Relaxed structures: In2Al4P3As3

The amount of Si in In2Al4P3As3 was varied, by putting it in place of one P atom (next to 1 Al and 3 In) in cells of 36 and 24 atoms. In each cell the atoms and the lattice relaxed.

Si substituting for P (next to 1 Al and 3 In) in In2Al4P3As3 (Cm), 11.1% Si, relaxed in r2SCAN (VASP):
36
Lattice="-6.7039 -6.0371 0.0266 -6.7039 6.0371 0.0266 4.9166 0 -10.4359" pbc="T T T"
In -1.804 -1.981 -10.382
In -1.804 1.981 -10.382
As 2.371 0 -9.859
As -4.362 -2.024 -9.816
As -4.362 2.024 -9.816
Al -4.85 -4.037 -8.506
Al -4.845 0 -8.51
Al -4.85 4.037 -8.506
As -0.561 -2.01 -8.073
As -7.262 0 -8.064
As -0.561 2.01 -8.073
Al -1.247 -4.023 -6.864
Al -1.247 4.023 -6.864
Al -1.25 0 -6.848
P -3.609 -4.026 -6.459
P -3.609 0 -6.459
P -3.609 4.026 -6.459
Al -4.169 -2.011 -5.244
Al -10.904 0 -5.228
Al -4.169 2.011 -5.244
As -6.611 -2.017 -4.775
As 0.078 0 -4.77
As -6.611 2.017 -4.775
Al -7.332 0 -3.551
Al -7.277 -4.012 -3.493
Al -7.277 4.012 -3.493
P -2.915 -2.018 -3.222
P -9.68 0 -3.2
P -2.915 2.018 -3.222
In -3.651 -4.016 -1.825
In -3.662 0 -1.845
In -3.651 4.016 -1.825
Si -6.165 0 -1.454
P -6.163 -4.011 -1.413
P -6.163 4.011 -1.413
In 0 0 -0.002

Si substituting for P (next to 1 Al and 3 In) in In2Al4P3As3 (Cm), 11.1% Si, relaxed in PBEsol (GPAW):
36
Lattice="-6.6925 -6.0358 0.0241 -6.6925 6.0358 0.0241 4.9045 0 -10.4128" pbc="T T T"
In -1.796 -1.983 -10.367
In -1.796 1.983 -10.367
As 2.368 0 -9.857
As -4.349 -2.025 -9.814
As -4.349 2.025 -9.814
Al -4.839 -4.037 -8.496
Al -4.832 0 -8.503
Al -4.839 4.037 -8.496
As -0.566 -2.011 -8.068
As -7.254 0 -8.062
As -0.566 2.011 -8.068
Al -1.248 -4.023 -6.852
Al -1.248 4.023 -6.852
Al -1.252 0 -6.837
P -3.607 -4.026 -6.445
P -3.609 0 -6.445
P -3.607 4.026 -6.445
Al -4.163 -2.011 -5.233
Al -10.888 0 -5.219
Al -4.163 2.011 -5.233
As -6.603 -2.016 -4.765
As 0.071 0 -4.755
As -6.603 2.016 -4.765
Al -7.266 -4.009 -3.479
Al -7.323 0 -3.538
Al -7.266 4.009 -3.479
P -2.92 -2.017 -3.202
P -9.674 0 -3.183
P -2.92 2.017 -3.202
In -3.651 -4.016 -1.823
In -3.66 0 -1.845
In -3.651 4.016 -1.823
P -6.149 -4.01 -1.398
Si -6.157 0 -1.442
P -6.149 4.01 -1.398
In -13.38 0 0.04

Si substituting for P (next to 1 Al and 3 In) in In2Al4P3As3 (Cm), 16.7% Si, relaxed in r2SCAN (VASP):
24
Lattice="-6.7129 2.0061 0.0417 -0.0026 8.0158 -0.0009 -1.7652 -2.0021 -10.4567" pbc="T T T"
In -1.797 2.032 -10.424
In -1.777 5.983 -10.409
As -4.352 1.994 -9.861
As -4.333 6.027 -9.858
Al -4.846 -0.001 -8.525
Al -4.837 4.012 -8.547
As -7.255 3.999 -8.086
As -7.261 8.029 -8.047
Al -1.238 0.014 -6.872
Al -1.239 3.993 -6.9
P -3.6 0.007 -6.477
P -3.599 4.004 -6.494
Al -4.169 2.011 -5.255
Al -4.175 6.009 -5.275
As -6.611 2.026 -4.767
As -6.607 5.998 -4.794
Al -7.31 8.009 -3.568
Al -7.285 4.021 -3.488
P -2.915 2.018 -3.23
P -2.936 6.007 -3.248
In -3.657 4.014 -1.829
In -3.645 8.016 -1.847
Si -6.156 8.019 -1.453
P -6.171 4.01 -1.4

Si substituting for P (next to 1 Al and 3 In) in In2Al4P3As3 (Cm), 16.7% Si, relaxed in PBEsol (GPAW):
24
Lattice="-6.7105 2.0026 0.0395 -0.0013 8.0061 0 -1.7686 -2.0011 -10.4317" pbc="T T T"
In -1.798 2.027 -10.404
In -1.774 5.976 -10.382
As -4.345 1.988 -9.855
As -4.325 6.019 -9.855
Al -4.843 -0.004 -8.509
Al -4.832 4.007 -8.535
As -7.253 3.991 -8.082
As -7.26 8.018 -8.036
Al -1.241 0.016 -6.854
Al -1.244 3.984 -6.886
P -3.601 0.007 -6.46
P -3.602 3.997 -6.479
Al -4.175 6 -5.262
Al -4.171 2.008 -5.24
As -6.611 2.022 -4.75
As -6.606 5.988 -4.784
Al -7.315 7.995 -3.553
Al -7.285 4.016 -3.469
P -2.921 2.016 -3.21
P -2.945 5.998 -3.229
In -3.664 4.009 -1.826
In -3.648 8.007 -1.846
P -6.163 4.002 -1.383
Si -6.149 8.01 -1.445
